Crystal record: In3GaAl2AsSb5 (P1)

In3GaAl2AsSb5 was built from Ga4Al2AsSb5 (C2; itself made from GaSb by substitution) by replacing 75% of the Ga by In in an ordered pattern.

We optimised the atoms and lattice with plane-wave HSE06 in VASP. For comparison we relaxed it with r2SCAN (VASP) and the machine-learned potential MACE-MPA-0.

Computing times, on virtual CPUs of a shared Intel Xeon server
Method | k-points | One run
HSE06 (VASP) | 3×3×2 | 20 min on 16 CPUs
r2SCAN (VASP) | 5×5×3 | 3.1 min on 8 CPUs
MACE-MPA-0 | n/a | under 1 s on 1 CPU
One run is the wall time to compute the 12-atom cell from scratch, at fixed geometry with those k-points, plus any analysis of its bands, orbitals and charges, which differs between methods. Semilocal runs correct the energies, forces and stresses of HSE06 (VASP) for a coarse k-mesh, and a single run's time leaves them out.

Spin-orbit coupling is left out of the properties listed below, though the crystal holds Sb. The HSE06 k-mesh is coarse, which can put its gap about 0.05 eV off.

data_In3GaAl2AsSb5
_symmetry_space_group_name_H-M 'P1'
_symmetry_Int_Tables_number 1
_cell_length_a 6.271
_cell_length_b 7.661
_cell_length_c 8.876
_cell_angle_alpha 106.83
_cell_angle_beta 90.01
_cell_angle_gamma 114.16
loop_
_atom_site_label
_atom_site_fract_x
_atom_site_fract_y
_atom_site_fract_z
Al1 0.9789 0.3194 0.579
Al2 0.661 0.6846 0.4253
Ga1 0.6697 0.6645 0.9114
In1 0.3416 0.9944 0.736
In2 0.3439 0.0014 0.2631
In3 0.0064 0.3359 0.085
As1 0.6062 0.0007 0.5008
Sb1 0.5851 0.9864 0.9962
Sb2 0.2544 0.3414 0.8219
Sb3 0.9014 0.6528 0.6585
Sb4 0.2576 0.35 0.3518
Sb5 0.8938 0.6686 0.171

Property | HSE06 | r2SCAN | MACE-MPA-0
Band gap (eV) | 0.91 | 0.61 | n/a
Formation energy (eV/atom) | −0.276 | −0.273 | −0.165
Volume per atom (Å³) | 30.74 | 30.89 | 31.58
Bulk modulus (GPa) | n/a | n/a | 46

In HSE06 the gap is direct; the valence edge is mainly Sb p; the conduction edge is mainly Sb s and In s. PBEsol in the program VASP disagrees on the band gap, giving 0.20 eV.

At 0 K, MACE-MPA-0 finds no imaginary vibration at the zone centre.